Computed properties of BaSr2Cu4 (Immm)

This crystal was derived from BaSr2Ag4 (Immm) by replacing Ag by Cu.

How was it computed?
The geometry is from r2SCAN (our DFT code, 500 eV cutoff) under symmetry constraints. Values from the hybrid HSE06 (our DFT code), PBEsol (our DFT code) and the machine-learned potential PET-OMat-S follow a separate relaxation.

Computing times, on virtual CPUs of a shared AMD EPYC server
Method | k-points | One run
r2SCAN (our DFT code) | 9×9×9 | 2.6 min on 1 CPU
r2SCAN (VASP) | 9×9×9 | not given
PBEsol (our DFT code) | 9×9×9 | 95 s on 1 CPU
HSE06 (our DFT code) | 7×7×7 | 58 s on 8 CPUs
HISS (our DFT code) | 7×7×7 | 2.2 min on 12 CPUs
PET-OMat-S | n/a | under 1 s on 1 CPU
One run is the wall time to compute the 7-atom cell from scratch, at fixed geometry with those k-points, plus any analysis of its bands, orbitals and charges, which differs between methods.

HSE06 tends to make a metal's bands too wide and its moments too large, so a GGA is often nearer to measurement. The density of states is a broadened average over interpolated bands, and can be 20% or more from the value at the Fermi level itself.

Where are the atoms?
The crystal is orthorhombic (Immm). Its primitive cell in POSCAR format:
BaSr2Cu4
1.0
-4.4075 0 0
0 4.3771 0
2.2037 -2.1885 -9.6765
Sr Cu Ba
2 4 1
Direct
0.1821 0.6821 0.3642
0.8179 0.3179 0.6358
0.5662 0.5662 0.1324
0.4338 0.4338 0.8676
0.3691 0.8691 0.7382
0.6309 0.1309 0.2618
0 0 0

What does the calculation predict?
Property | Method and value
Formation energy (eV/atom) | r2SCAN gives −0.005, HSE06 gives −0.044, PBEsol gives 0.007, PET-OMat-S gives −0.050
Volume per atom (Å³) | r2SCAN gives 26.67, HSE06 gives 28.00, PBEsol gives 25.39, PET-OMat-S gives 26.86
Bulk modulus (GPa) | PET-OMat-S gives 30
Density of states at E_F (states/eV per atom) | r2SCAN gives 0.51, HSE06 gives 0.43, PBEsol gives 0.53
Highest phonon at Γ (cm⁻¹) | PBEsol gives 163, PET-OMat-S gives 151

It has no band gap in r2SCAN. It has none in HSE06 or HISS either.

What is known of its stability?
At 0 K, PBEsol finds no imaginary vibration at the zone centre.